Relaxed structures: Sb

One point defect at a time was put into pure Sb: N interstitial; H interstitial; B interstitial. The perfect cell has 32 atoms. Its lattice was held, and the atoms relaxed.

A neutral N interstitial in Sb (R-3m), 32-atom cell, relaxed in PBEsol (VASP):
33
Lattice="-8.649 -4.9935 -3.6817 0 -9.9871 3.6817 -8.649 4.9935 3.6817" pbc="T T T"
Sb -10.64 -8.654 -0.994
Sb -6.493 -8.755 -0.869
Sb -8.654 -5.012 -0.869
Sb -8.697 -12.531 -0.805
Sb -13.027 -5.031 -0.807
Sb -4.384 -5.042 -0.781
Sb -10.762 -1.305 -0.793
Sb -2.339 -1.287 -0.787
Sb -6.513 -1.156 -0.717
Sb -8.669 -10.015 0.685
Sb -10.834 -6.265 0.684
Sb -6.567 -6.302 0.725
Sb -8.632 -2.556 0.733
Sb -4.471 -2.58 0.812
Sb -6.529 -13.502 0.911
Sb -12.788 -2.666 0.907
Sb -8.746 -7.559 2.83
Sb -12.985 -7.439 2.89
Sb -8.759 -0.156 2.895
Sb -14.46 -10.856 2.993
Sb -4.456 -7.51 2.973
Sb -6.558 -3.869 2.971
Sb -10.733 -3.834 2.963
Sb -8.632 2.493 4.142
Sb -4.199 -4.934 4.319
Sb -10.877 -8.791 4.431
Sb -13.003 -4.969 4.415
Sb -2.281 -8.791 4.454
Sb -10.945 -1.354 4.494
Sb -6.579 -1.346 4.454
Sb -6.731 -8.593 4.678
Sb -8.636 -5.295 4.674
N -7.514 -6.849 5.991

A neutral B interstitial in Sb (R-3m), 32-atom cell, relaxed in PBEsol (VASP):
{"group": "R3m", "cell": {"a": 17.298, "c": 11.045}, "sites": [["B", "3a", 0, 0, 0.3911], ["Sb", "3a", 0, 0, 0.5881], ["Sb", "3a", 0, 0, 0.9887], ["Sb", "9b", 0.0862, 0.1725, 0.1706], ["Sb", "9b", 0.0917, 0.1834, 0.6723], ["Sb", "9b", 0.1476, 0.0738, 0.3251], ["Sb", "9b", 0.1678, 0.0839, 0.8487], ["Sb", "9b", 0.168, 0.336, 0.3183], ["Sb", "9b", 0.169, 0.3379, 0.8528], ["Sb", "18c", 0.0819, 0.4148, 0.6542], ["Sb", "18c", 0.0864, 0.4197, 0.1761]]}
